Relaxed structures from a DFT study of H on P's site in AlP (F-43m); neutral, H relaxed off the site, like an interstitial beside a vacancy

They can include metastable forms, forms that only their symmetry keeps from distorting, and reference structures, such as a clean host or a free molecule. Many lattices were held, and may come from another functional.

A supercell with the defect (32 Al, 1 H and 31 P atoms), relaxed in r2SCAN:
64
Lattice="0 10.945 0 -10.945 0 0 0 0 10.945" pbc="T T T"
Al -5.506 0.017 0.013
Al -2.697 2.722 0.013
Al -10.926 5.438 0.013
Al -5.53 5.414 0.026
Al -8.222 8.246 0.013
Al -2.673 8.27 0.026
P -6.996 3.947 1.293
P -1.206 9.737 1.293
P -4.101 1.369 1.365
P -1.25 3.99 1.421
P -9.574 6.842 1.365
P -4.101 6.842 1.359
P -6.953 9.694 1.421
H -9.573 1.369 2.729
Al -5.507 2.743 2.693
Al -8.2 5.436 2.694
Al -2.702 5.442 2.72
Al -5.501 8.242 2.72
Al -0.002 8.248 2.693
Al -2.695 10.941 2.693
Al -8.306 0.101 2.924
Al -10.841 2.637 2.923
P -4.121 4.104 4.067
P -6.839 6.822 4.067
P -1.363 6.862 4.067
P -4.081 9.58 4.067
P -1.393 1.332 4.155
P -6.81 1.407 4.155
P -9.536 4.133 4.155
P -9.611 9.55 4.155
Al -8.181 2.762 5.53
Al -2.768 2.75 5.467
Al -5.463 5.48 5.459
Al -0.01 5.509 5.467
Al -8.193 8.174 5.468
Al -2.74 8.203 5.458
Al -5.434 10.933 5.468
Al -0.021 10.922 5.53
P -9.574 1.37 6.845
P -1.399 4.14 6.807
P -4.101 6.842 6.841
P -6.804 9.544 6.807
P -4.101 1.369 6.855
P -6.809 4.134 6.873
P -9.574 6.842 6.855
P -1.393 9.55 6.873
Al -5.462 2.742 8.236
Al -0.031 2.772 8.163
Al -8.201 5.482 8.236
Al -2.743 5.484 8.23
Al -5.459 8.2 8.23
Al -0.002 8.202 8.236
Al -8.171 10.912 8.163
Al -2.741 10.941 8.236
P -6.85 1.349 9.545
P -1.353 1.39 9.545
P -9.594 4.093 9.545
P -9.553 9.591 9.545
P -4.089 4.102 9.614
P -1.362 6.83 9.615
P -6.841 6.854 9.614
P -4.113 9.582 9.615
Al -10.642 0.302 10.866
Al -8.507 2.437 10.867

A supercell with the defect (108 Al, 1 H and 107 P atoms), relaxed in r2SCAN:
216
Lattice="0 16.4175 0 -16.4175 0 0 0 0 16.4175" pbc="T T T"
Al -10.992 0.021 0.001
Al -5.463 0.006 0.002
Al -8.218 2.731 0.002
Al -2.689 2.715 0.001
Al -16.396 5.426 0.001
Al -11.047 5.371 0.013
Al -5.461 5.463 0.006
Al -13.687 8.199 0.002
Al -8.23 8.187 0.01
Al -2.726 8.197 0.006
Al -16.412 10.955 0.002
Al -10.955 10.957 0.006
Al -5.451 10.967 0.01
Al -13.702 13.728 0.001
Al -8.22 13.691 0.006
Al -2.635 13.783 0.013
P -12.497 3.92 1.299
P -9.631 6.786 1.348
P -4.05 12.367 1.348
P -1.184 15.234 1.299
P -9.597 1.368 1.366
P -4.084 1.368 1.366
P -1.233 3.969 1.413
P -6.842 4.098 1.367
P -15.05 6.821 1.366
P -4.064 6.8 1.38
P -12.319 9.575 1.367
P -6.841 9.577 1.364
P -1.362 9.578 1.367
P -15.049 12.333 1.366
P -9.617 12.353 1.38
P -6.839 15.055 1.367
P -12.448 15.184 1.413
Al -8.216 0.006 2.727
H -15.049 1.368 2.711
Al -10.994 2.74 2.703
Al -5.465 2.73 2.727
Al -13.678 5.424 2.703
Al -2.669 5.405 2.732
Al -8.225 5.466 2.724
Al -16.411 8.202 2.727
Al -10.952 8.193 2.724
Al -5.458 8.195 2.726
Al -13.687 10.952 2.727
Al -8.223 10.959 2.726
Al -2.729 10.961 2.724
Al -11.012 13.749 2.732
Al -5.456 13.688 2.724
Al -0.003 13.73 2.703
Al -2.688 16.414 2.703
Al -13.787 0.106 2.928
Al -16.311 2.63 2.928
P -6.841 1.368 4.094
P -9.603 4.096 4.08
P -4.095 4.096 4.099
P -12.322 6.814 4.08
P -6.846 6.837 4.087
P -1.359 6.831 4.099
P -15.049 9.577 4.094
P -9.581 9.571 4.087
P -4.101 9.583 4.087
P -12.322 12.323 4.099
P -6.835 12.317 4.087
P -1.36 12.339 4.08
P -9.587 15.058 4.099
P -4.078 15.058 4.08
P -1.388 1.333 4.167
P -12.293 1.403 4.167
P -15.015 4.125 4.167
P -15.084 15.029 4.167
Al -5.461 -0.001 5.452
Al -8.22 2.737 5.452
Al -2.75 2.744 5.498
Al -13.66 2.757 5.54
Al -10.944 5.474 5.464
Al -5.472 5.474 5.456
Al -0.007 5.487 5.498
Al -13.68 8.198 5.452
Al -8.207 8.21 5.46
Al -2.738 8.209 5.456
Al -10.943 10.945 5.456
Al -5.474 10.944 5.46
Al -0.001 10.956 5.452
Al -13.674 13.667 5.498
Al -8.209 13.68 5.456
Al -2.738 13.68 5.464
Al -10.931 16.41 5.498
Al -0.021 16.397 5.54
P -9.566 1.373 6.848
P -4.115 1.363 6.848
P -6.848 4.106 6.821
P -9.575 6.843 6.832
P -4.109 6.845 6.828
P -15.044 6.851 6.848
P -12.311 9.569 6.821
P -6.841 9.577 6.833
P -1.37 9.585 6.821
P -15.055 12.302 6.848
P -9.572 12.308 6.828
P -4.107 12.311 6.832
P -6.833 15.048 6.821
P -15.049 1.368 6.865
P -12.29 4.128 6.877
P -1.374 4.11 6.854
P -12.307 15.043 6.854
P -1.392 15.026 6.877
Al -10.927 2.741 8.225
Al -5.488 2.739 8.202
Al -0.005 2.742 8.222
Al -13.677 5.49 8.225
Al -8.205 5.476 8.202
Al -2.748 5.484 8.211
Al -10.942 8.212 8.202
Al -5.474 8.211 8.206
Al -0.003 8.225 8.202
Al -13.678 10.929 8.202
Al -8.207 10.943 8.206
Al -2.739 10.942 8.202
Al -10.933 13.67 8.211
Al -5.476 13.678 8.202
Al -0.005 13.664 8.225
Al -13.676 16.412 8.222
Al -8.193 16.415 8.202
Al -2.754 16.413 8.225
P -12.303 1.368 9.577
P -6.841 1.368 9.582
P -1.378 1.368 9.577
P -15.049 4.114 9.577
P -9.561 4.111 9.588
P -4.124 4.112 9.568
P -6.842 6.843 9.577
P -12.306 6.857 9.588
P -1.376 6.86 9.568
P -15.049 9.577 9.582
P -9.575 9.576 9.577
P -4.107 9.578 9.577
P -12.306 12.294 9.568
P -6.84 12.311 9.577
P -1.375 12.297 9.588
P -15.049 15.039 9.577
P -9.558 15.042 9.568
P -4.12 15.042 9.588
Al -0.001 -0.001 10.938
Al -13.68 2.737 10.938
Al -2.756 2.741 10.93
Al -10.938 5.48 10.948
Al -0.005 5.492 10.93
Al -13.676 13.662 10.93
Al -2.743 13.674 10.948
Al -10.925 16.413 10.93
Al -5.48 -0.001 10.958
Al -8.201 2.737 10.958
Al -5.479 5.476 10.954
Al -13.68 8.217 10.958
Al -8.209 8.209 10.951
Al -2.74 8.216 10.954
Al -10.941 10.938 10.954
Al -5.472 10.945 10.951
Al -0.001 10.937 10.958
Al -8.202 13.678 10.954
P -15.049 1.368 12.295
P -9.576 1.365 12.314
P -4.106 1.371 12.314
P -12.311 4.106 12.301
P -6.837 4.106 12.334
P -1.393 4.129 12.271
P -15.053 6.842 12.314
P -9.575 6.843 12.326
P -4.109 6.845 12.322
P -12.312 9.58 12.334
P -6.841 9.577 12.321
P -1.37 9.574 12.334
P -15.046 12.312 12.314
P -9.572 12.309 12.322
P -4.107 12.311 12.326
P -12.288 15.024 12.271
P -6.844 15.048 12.334
P -1.37 15.047 12.301
Al -0.029 2.765 13.622
Al -13.653 16.389 13.622
Al -8.22 0 13.697
Al -2.724 0.003 13.673
Al -10.957 2.733 13.673
Al -5.461 2.736 13.697
Al -13.685 5.46 13.673
Al -8.218 5.469 13.701
Al -2.737 5.473 13.684
Al -10.948 8.2 13.701
Al -5.475 8.211 13.695
Al 0 8.198 13.697
Al -8.206 10.942 13.695
Al -13.682 10.956 13.697
Al -2.733 10.954 13.701
Al -16.414 13.694 13.673
Al -10.944 13.681 13.684
Al -5.464 13.685 13.701
P -12.333 1.35 15.005
P -1.348 1.386 15.005
P -15.067 4.085 15.005
P -15.032 15.069 15.005
P -6.841 1.368 15.057
P -9.598 4.091 15.056
P -4.079 4.096 15.07
P -12.327 6.82 15.056
P -6.839 6.835 15.065
P -1.36 6.815 15.07
P -15.049 9.577 15.057
P -9.582 9.578 15.065
P -4.099 9.575 15.065
P -12.321 12.339 15.07
P -6.842 12.318 15.065
P -1.354 12.334 15.056
P -9.602 15.057 15.07
P -4.084 15.063 15.056
Al -16.1 0.317 16.33
Al -13.999 2.419 16.33

A supercell with the defect (32 Al, 1 H and 31 P atoms), relaxed in HSE06 with r2SCAN's correction to the forces for the k-mesh:
64
Lattice="0 10.9393 0 -10.9393 0 0 0 0 10.9393" pbc="T T T"
Al -5.506 0.018 0.011
Al -2.699 2.72 0.011
Al -10.922 5.435 0.011
Al -5.532 5.409 0.025
Al -8.221 8.242 0.011
Al -2.672 8.268 0.025
P -7.002 3.938 1.287
P -1.203 9.737 1.287
P -4.103 1.368 1.364
P -1.252 3.987 1.418
P -9.572 6.838 1.364
P -4.103 6.837 1.356
P -6.954 9.689 1.418
H -9.572 1.368 2.717
Al -5.509 2.742 2.688
Al -8.198 5.431 2.688
Al -2.703 5.44 2.716
Al -5.501 8.237 2.716
Al -0.006 8.246 2.688
Al -2.695 10.934 2.688
Al -8.301 0.097 2.924
Al -10.842 2.64 2.923
P -4.124 4.101 4.062
P -6.84 6.817 4.063
P -1.366 6.859 4.062
P -4.082 9.574 4.063
P -1.397 1.33 4.153
P -6.809 1.406 4.153
P -9.534 4.131 4.153
P -9.611 9.543 4.154
Al -2.771 2.75 5.463
Al -8.181 2.76 5.526
Al -5.463 5.478 5.453
Al -0.013 5.508 5.463
Al -8.191 8.169 5.463
Al -2.741 8.2 5.453
Al -5.433 10.928 5.463
Al -0.023 10.918 5.526
P -9.573 1.368 6.843
P -1.403 4.138 6.802
P -4.103 6.838 6.836
P -6.803 9.538 6.802
P -4.103 1.368 6.852
P -6.81 4.131 6.868
P -9.573 6.838 6.852
P -1.396 9.544 6.869
Al -5.462 2.742 8.23
Al -0.035 2.772 8.157
Al -8.199 5.479 8.23
Al -2.745 5.482 8.224
Al -5.459 8.196 8.224
Al -0.005 8.199 8.23
Al -8.169 10.906 8.158
Al -2.742 10.936 8.23
P -6.851 1.348 9.54
P -1.355 1.388 9.54
P -9.592 4.09 9.54
P -9.553 9.586 9.541
P -4.091 4.1 9.609
P -6.841 6.85 9.609
P -1.365 6.826 9.609
P -4.115 9.576 9.609
Al -10.628 0.313 10.859
Al -8.515 2.426 10.858

A supercell with the defect (32 Al, 1 H and 31 P atoms), relaxed in PBEsol with r2SCAN's correction to the forces for the k-mesh:
64
Lattice="0 10.9427 0 -10.9427 0 0 0 0 10.9427" pbc="T T T"
Al -5.507 0.018 0.009
Al -2.699 2.719 0.009
Al -10.925 5.435 0.009
Al -5.536 5.407 0.028
Al -8.224 8.244 0.009
Al -2.67 8.273 0.028
P -7.01 3.932 1.282
P -1.198 9.745 1.282
P -4.104 1.367 1.363
P -1.253 3.987 1.417
P -9.575 6.839 1.363
P -4.104 6.839 1.353
P -6.955 9.69 1.417
H -9.575 1.367 2.723
Al -5.512 2.743 2.686
Al -8.199 5.431 2.686
Al -2.703 5.44 2.714
Al -5.503 8.239 2.714
Al -0.007 8.248 2.686
Al -2.694 10.936 2.686
Al -8.304 0.098 2.912
Al -10.845 2.639 2.912
P -4.126 4.102 4.061
P -6.841 6.816 4.061
P -1.367 6.861 4.061
P -4.082 9.576 4.061
P -1.399 1.33 4.152
P -6.809 1.405 4.152
P -9.538 4.134 4.152
P -9.613 9.544 4.152
Al -8.184 2.759 5.525
Al -2.774 2.751 5.464
Al -5.464 5.479 5.453
Al -0.014 5.51 5.464
Al -8.192 8.169 5.464
Al -2.742 8.201 5.453
Al -5.432 10.929 5.464
Al -0.022 10.921 5.525
P -9.575 1.367 6.845
P -1.404 4.139 6.804
P -4.104 6.839 6.838
P -6.804 9.539 6.804
P -4.104 1.367 6.856
P -6.811 4.131 6.869
P -9.575 6.839 6.856
P -1.397 9.546 6.869
Al -5.466 2.742 8.235
Al -0.034 2.771 8.161
Al -8.201 5.477 8.235
Al -2.746 5.483 8.228
Al -5.46 8.196 8.228
Al -0.005 8.202 8.235
Al -8.172 10.908 8.161
Al -2.74 10.937 8.235
P -6.86 1.352 9.549
P -1.348 1.383 9.549
P -9.591 4.083 9.549
P -9.56 9.594 9.549
P -4.093 4.1 9.613
P -6.843 6.85 9.613
P -1.365 6.827 9.613
P -4.115 9.577 9.613
Al -10.624 0.319 10.886
Al -8.525 2.418 10.886
